Computed properties of Hg4Sr3ZnO8 (R-3m)

Hg4Sr3ZnO8 was derived from HgZnO2 (R-3m) by replacing 75% of the Zn by Sr in an ordered pattern.

The geometry is from HSE06 (our DFT code, 420 eV cutoff) under symmetry constraints. Values from r2SCAN (our DFT code) and the machine-learned potential MACE-MPA-0+D3(BJ) follow a separate relaxation.

Computing times, on virtual CPUs of a shared AMD EPYC server
Method | k-points | One run
HSE06 (our DFT code) | 5×5×5 | 64 s on 8 CPUs
r2SCAN (our DFT code) | 5×5×5 | 81 s on 1 CPU
r2SCAN+D3(BJ) (our DFT code) | 5×5×5 | 47 s on 1 CPU
PBE0 (our DFT code) | 3×3×3 | 55 s on 2 CPUs
HSE06+BSE (VASP) | 4×4×4 | not given
MACE-MPA-0+D3(BJ) | n/a | under 1 s on 1 CPU
One run is the wall time to compute the 16-atom cell from scratch, at fixed geometry with those k-points, plus any analysis of its bands, orbitals and charges, which differs between methods. Semilocal runs correct the energies, forces and stresses of PBE0 (our DFT code) for a coarse k-mesh, and a single run's time leaves them out. The time of a method with +BSE in its name includes its semilocal bands and screening, but not the run whose gap it borrows.

Spin-orbit coupling is left out of the properties listed below, though the crystal holds Hg.

The crystal is trigonal (R-3m). Its primitive cell in extended XYZ format, in Å:
16
Lattice="3.7036 0 6.4148 7.4071 0 0 -3.7036 6.2277 -2.1383" pbc="T T T"
O 7.407 4.29 4.277
O 3.704 4.274 4.07
O 5.376 4.274 1.173
O 2.031 4.274 1.173
O 0 1.937 0
O 3.704 1.954 0.207
O 2.031 1.954 3.104
O 5.376 1.954 3.104
Sr 1.852 3.114 -1.069
Sr -1.852 3.114 -1.069
Sr 0 3.114 2.138
Zn 3.704 3.114 2.138
Hg 0 0 0
Hg 3.704 0 0
Hg 1.852 0 3.207
Hg 5.555 0 3.207

Sr has 6 O at 2.44 to 2.53 Å; Zn has 6 O at 2.25 Å.

At 0 K, PBEsol in our DFT code finds no imaginary vibration at the zone centre, though MACE-MPA-0+D3(BJ) finds almost no stiffness against one strain. Its HSE06 energy of mixing from HgZnO2 and HgSrO2 in the R-3m structure is +58 meV/atom.

Property | HSE06 | r2SCAN | MACE-MPA-0+D3(BJ)
Band gap (eV) | 3.48 | 2.32 | n/a
Formation energy (eV/atom) | −1.433 | −1.568 | −1.582
Volume per atom (Å³) | 18.49 | 18.29 | 18.68
Harmonic-mean electron mass (m_e) | n/a | 0.573 | n/a

Excitons were added by the Bethe-Salpeter equation (HSE06+BSE, in VASP), on r2SCAN bands moved rigidly to the gap of HSE06. A supercell's folded zone can make an indirect gap and its exciton count as direct. In tests, such excitons' binding energies lay 10 to 90% above those of published calculations. The ions are held still. In a polar crystal their screening weakens the real binding, at times severalfold if it is well under 1 eV. The equation's k-mesh and limited bands can put its refractive index 5% off, or 10% near the absorption edge. HSE06's gap is often 1 to 3 eV too narrow in a wide-gap crystal, and about 1 eV in a thin film, which puts the excitons too low by as much, and an index up to 15% too high. In HSE06+BSE, the lowest direct exciton's binding energy is 0.83 eV and the mean refractive index at 589 nm is 2.12. The binding energy counts from the smallest direct gap, and that exciton is dark or weak.